Relaxed structures: CsRb2ReO4

The Rb and Cs atoms of CsRb2ReO4 were arranged in different patterns on the sites that they share. All patterns used one cell of 16 atoms with 6 of these sites, and the atoms and the lattice relaxed.

CsRb2ReO4 (I-4), relaxed in PBEsol (Quantum ESPRESSO):
{"group": "I-4", "cell": {"a": 6.487, "c": 8.205}, "sites": [["Cs", "2a", 0, 0, 0], ["O", "8g", 0.1837, 0.2969, 0.2997], ["Rb", "2b", 0, 0, 0.5], ["Rb", "2d", 0, 0.5, 0.75], ["Re", "2c", 0, 0.5, 0.25]]}

CsRb2ReO4 (I-4), relaxed in LDA (VASP):
{"group": "I-4", "cell": {"a": 6.434, "c": 7.853}, "sites": [["Cs", "2a", 0, 0, 0], ["O", "8g", 0.1864, 0.2937, 0.2968], ["Rb", "2b", 0, 0, 0.5], ["Rb", "2d", 0, 0.5, 0.75], ["Re", "2c", 0, 0.5, 0.25]]}

CsRb2ReO4 (I-42m), relaxed in PBEsol (Quantum ESPRESSO):
{"group": "I-42m", "cell": {"a": 6.566, "c": 7.939}, "sites": [["Cs", "2a", 0, 0, 0], ["O", "8i", 0.1893, 0.1893, 0.4403], ["Rb", "4d", 0, 0.5, 0.25], ["Re", "2b", 0, 0, 0.5]]}

CsRb2ReO4 (P-42c), unstable to distortion according to a learned potential, relaxed in r2SCAN (GPAW):
{"group": "P-42c", "cell": {"a": 6.543, "c": 8.285}, "sites": [["Cs", "2e", 0, 0, 0], ["O", "8n", 0.1932, 0.3102, 0.7993], ["Rb", "2d", 0, 0.5, 0.25], ["Rb", "2f", 0.5, 0.5, 0], ["Re", "2b", 0, 0.5, 0.75]]}

CsRb2ReO4 (P-421m), unstable to distortion according to a learned potential, relaxed in LDA (VASP):
{"group": "P-42_1m", "cell": {"a": 6.418, "c": 7.885}, "sites": [["Cs", "2a", 0, 0, 0], ["O", "4e", 0.1969, 0.6969, 0.6887], ["O", "4e", 0.1973, 0.3027, 0.7818], ["Rb", "2b", 0, 0, 0.5], ["Rb", "2c", 0, 0.5, 0.2642], ["Re", "2c", 0, 0.5, 0.7361]]}

CsRb2ReO4 (P-421m), unstable to distortion according to a learned potential, relaxed in vdW-DF2 (VASP):
{"group": "P-42_1m", "cell": {"a": 6.672, "c": 8.399}, "sites": [["Cs", "2a", 0, 0, 0], ["O", "4e", 0.194, 0.694, 0.6896], ["O", "4e", 0.1944, 0.3056, 0.7782], ["Rb", "2b", 0, 0, 0.5], ["Rb", "2c", 0, 0.5, 0.2703], ["Re", "2c", 0, 0.5, 0.7351]]}

CsRb2ReO4 (P-421m), unstable to distortion according to a learned potential, relaxed in r2SCAN (GPAW):
{"group": "P-42_1m", "cell": {"a": 6.513, "c": 8.376}, "sites": [["Cs", "2a", 0, 0, 0], ["O", "4e", 0.1915, 0.6915, 0.6822], ["O", "4e", 0.1924, 0.3076, 0.7834], ["Rb", "2b", 0, 0, 0.5], ["Rb", "2c", 0, 0.5, 0.2743], ["Re", "2c", 0, 0.5, 0.7345]]}
